Magnetic moments of CsMnP3O9 (P-6c2)

The starting structure is that of KCoP3O9 (P-6c2), with Co replaced by Mn, and K replaced by Cs.

VASP relaxed the atoms and the lattice in PBE+U, with PBE PAW potentials (O, P, Mn_pv, Cs_sv), a 520 eV cutoff, Gaussian smearing of 0.05 eV, U = 3.9 eV on Mn d and 4×4×2 k-points along the computed cell's own vectors. r2SCAN was run once at that geometry, with no U, from the same starting spins. The spins are collinear and spin–orbit coupling is left out, so no moment has an orbital part. An atom's moment is the part within a sphere round it, so the atoms' moments needn't add up to the cell's. In a test, such moments on V to Ni lay typically 0.2 to 0.4 μB from measured ordered moments. In a test, a search of spin orders like the one below ended with antiparallel spins for three in four known antiferromagnets, and with parallel ones for seven in eight ferromagnets.

Computing times, on virtual CPUs of a shared server
Method | k-points | Work | Runs | Total CPU time
PBE+U (VASP) | 4×4×2 | 1 cell of 28 atoms, relaxed | 4 | 56 min
r2SCAN (VASP) | 4×4×2 | 1 cell of 28 atoms, fixed geometry | 1 | 28 min
A total includes any relaxation, mostly from another method's geometry, and further runs for band edges, spin states, other properties or references, whose cells and meshes can differ.

The PBE+U formation energy is against the pure elements, each relaxed by the same method but with no U on Mn. It includes the fitted corrections of Wang et al. (2021) that the Materials Project uses: −0.687 eV for each O and −1.668 eV for each Mn. In a test on known compounds, such values lay typically 0.05 eV per atom from measured enthalpies, and over 0.18 in one case of ten. It doesn't show whether the crystal is stable against other compounds.

The crystal is hexagonal (P-6c2). Its 28-atom cell in POSCAR format:
CsMnP3O9
1.0
7.0119 0 0
-3.5059 6.0725 0
0 0 10.3127
O P Mn Cs
18 6 2 2
Direct
0.8272 0.06 0.25
0.94 0.7672 0.25
0.2328 0.1728 0.25
0.8272 0.7672 0.75
0.94 0.1728 0.75
0.2328 0.06 0.75
0.6042 0.7011 0.1249
0.2989 0.9031 0.1249
0.0969 0.3958 0.1249
0.6042 0.7011 0.3751
0.2989 0.9031 0.3751
0.0969 0.3958 0.3751
0.6042 0.9031 0.6249
0.2989 0.3958 0.6249
0.0969 0.7011 0.6249
0.6042 0.9031 0.8751
0.2989 0.3958 0.8751
0.0969 0.7011 0.8751
0.7232 0.7953 0.25
0.2047 0.9279 0.25
0.0721 0.2768 0.25
0.7232 0.9279 0.75
0.2047 0.2768 0.75
0.0721 0.7953 0.75
0.3333 0.6667 0
0.3333 0.6667 0.5
0.6667 0.3333 0.5
0.6667 0.3333 0

Spin moments in μB, in the same order of atoms:
PBE+U: 0.00 0.00 0.00 0.00 0.00 0.00 0.01 0.01 0.01 −0.01 −0.01 −0.01 −0.01 −0.01 −0.01 0.01 0.01 0.01 0.00 0.00 0.00 0.00 0.00 0.00 4.67 −4.67 0.00 0.00
r2SCAN: 0.00 0.00 0.00 0.00 0.00 0.00 0.02 0.02 0.02 −0.02 −0.02 −0.02 −0.02 −0.02 −0.02 0.02 0.02 0.02 0.00 0.00 0.00 0.00 0.00 0.00 4.61 −4.61 0.00 0.00

Net spin moment of the 28-atom cell: PBE+U gives 0.00 μB, r2SCAN gives 0.00 μB
Formation energy: PBE+U gives −2.648 eV/atom
Volume: PBE+U gives 15.68 Å³ per atom

In PBE+U the state given has antiparallel spins that cancel, and a gap at the computed k-points. Its spins started with sizes of 5 μB on Mn. The crystal was first relaxed from a start with parallel spins, and one other pattern of signs was then tried at that geometry. That lay 2 meV per atom of Mn below the first state, so it was relaxed in its turn and is the one given. The first had parallel spins, with a net moment of 10.00 μB for this cell. So small a difference leaves the true order open. The relaxation kept the symmetry of the atoms and their starting spins. Any distortions of under 0.02 Å were then averaged out.